Ni5CuSi4 (P4/mmm)

This crystal was built from Co5CuGa4 (P4/mmm) by replacing Co by Ni, then replacing Ga by Si.

Method
r2SCAN: meta-GGA DFT (VASP), gave the structure
PBEsol: plane-wave DFT (VASP), relaxed for itself
MACE-MPA-0: machine-learned potential, relaxed for itself
N12: plane-wave DFT (VASP), relaxed for itself

Computing times, on virtual CPUs of a shared Intel Xeon server
Method | k-points | One run
r2SCAN (VASP) | 10×10×2 | not given
r2SCAN (GPAW) | 10×10×2 | 3.7 min on 8 CPUs
PBEsol (VASP) | 10×10×2 | not given
N12 (VASP) | 10×10×2 | not given
revTPSS (VASP) | 10×10×2 | not given
MACE-MPA-0 | n/a | under 1 s on 1 CPU
One run is the wall time to compute the 10-atom cell from scratch, at fixed geometry with those k-points, plus any analysis of its bands, orbitals and charges, which differs between methods.

A machine-learned potential finds that this structure, once disturbed, distorts and gains at least 22 meV per atom. The properties listed below are for a state with no moment on Ni. N12 is a nonseparable gradient functional of the Minnesota family, fitted to molecules and solids. The density of states is a broadened average over interpolated bands, and can be 20% or more from the value at the Fermi level itself.

Properties
Method | Formation energy (eV/atom) | Volume per atom (Å³) | Bulk modulus (GPa) | Density of states at E_F (states/eV per atom)
r2SCAN | −0.286 | 10.90 | n/a | 0.32
PBEsol | −0.396 | 10.92 | n/a | 0.36
MACE-MPA-0 | −0.320 | 11.17 | 169 | n/a
N12 | −0.507 | 11.18 | n/a | 0.37

It has no band gap in r2SCAN, and the states at the Fermi level are mainly Ni d.

Stability
At 0 K, MACE-MPA-0 finds it unstable, with imaginary vibration in a supercell of 40 atoms (down to 71i cm⁻¹).

Structure
The crystal is tetragonal (P4/mmm). Its primitive cell in extended XYZ format, in Å:
10
Lattice="-2.7989 0 0 0 -2.7989 0 0 0 13.9174" pbc="T T T"
Ni 0 0 0
Ni 0 0 2.753
Ni 0 0 11.165
Ni 0 0 5.405
Ni 0 0 8.513
Cu -1.399 -1.399 6.959
Si -1.399 -1.399 1.412
Si -1.399 -1.399 12.506
Si -1.399 -1.399 4.232
Si -1.399 -1.399 9.686